Relaxed structures: TiVN2

In TiVN2, every V atom was replaced by Al, Nb or Mo. Each began in the structure of TiVN2, and the atoms and the lattice relaxed within its symmetry.

TiVN2 (R-3m), unstable to distortion according to a learned potential, relaxed in optPBE-vdW (VASP):
{"group": "R-3m", "cell": {"a": 2.972, "c": 14.476}, "sites": [["N", "6c", 0, 0, 0.2509], ["Ti", "3b", 0, 0, 0.5], ["V", "3a", 0, 0, 0]]}

TiAlN2 (R-3m), relaxed in r2SCAN (VASP):
{"group": "R-3m", "cell": {"a": 2.907, "c": 14.64}, "sites": [["Al", "3a", 0, 0, 0], ["N", "6c", 0, 0, 0.2562], ["Ti", "3b", 0, 0, 0.5]]}

TiAlN2 (R-3m), relaxed in PBEsol (VASP):
{"group": "R-3m", "cell": {"a": 2.897, "c": 14.595}, "sites": [["Al", "3a", 0, 0, 0], ["N", "6c", 0, 0, 0.2556], ["Ti", "3b", 0, 0, 0.5]]}

TiAlN2 (R-3m), relaxed in optPBE-vdW (VASP):
{"group": "R-3m", "cell": {"a": 2.927, "c": 14.757}, "sites": [["Al", "3a", 0, 0, 0], ["N", "6c", 0, 0, 0.2561], ["Ti", "3b", 0, 0, 0.5]]}

TiNbN2 (R-3m), unstable to distortion according to a learned potential, relaxed in optPBE-vdW (VASP):
{"group": "R-3m", "cell": {"a": 3.062, "c": 15.213}, "sites": [["N", "6c", 0, 0, 0.245], ["Nb", "3a", 0, 0, 0], ["Ti", "3b", 0, 0, 0.5]]}

TiMoN2 (R-3m), unstable to distortion according to a learned potential, relaxed in optPBE-vdW (VASP):
{"group": "R-3m", "cell": {"a": 3.017, "c": 15.153}, "sites": [["Mo", "3a", 0, 0, 0], ["N", "6c", 0, 0, 0.2448], ["Ti", "3b", 0, 0, 0.5]]}

TiNbN2 (R-3m), held on the lattice of TiVN2, relaxed in r2SCAN (VASP):
{"group": "R-3m", "cell": {"a": 2.956, "c": 14.396}, "sites": [["N", "6c", 0, 0, 0.2441], ["Nb", "3a", 0, 0, 0], ["Ti", "3b", 0, 0, 0.5]]}

TiNbN2 (R-3m), held on the lattice of TiVN2, relaxed in PBEsol (VASP):
{"group": "R-3m", "cell": {"a": 2.933, "c": 14.284}, "sites": [["N", "6c", 0, 0, 0.2445], ["Nb", "3a", 0, 0, 0], ["Ti", "3b", 0, 0, 0.5]]}

TiNbN2 (R-3m), held on the lattice of TiVN2, relaxed in optPBE-vdW (VASP):
{"group": "R-3m", "cell": {"a": 2.972, "c": 14.475}, "sites": [["N", "6c", 0, 0, 0.2444], ["Nb", "3a", 0, 0, 0], ["Ti", "3b", 0, 0, 0.5]]}
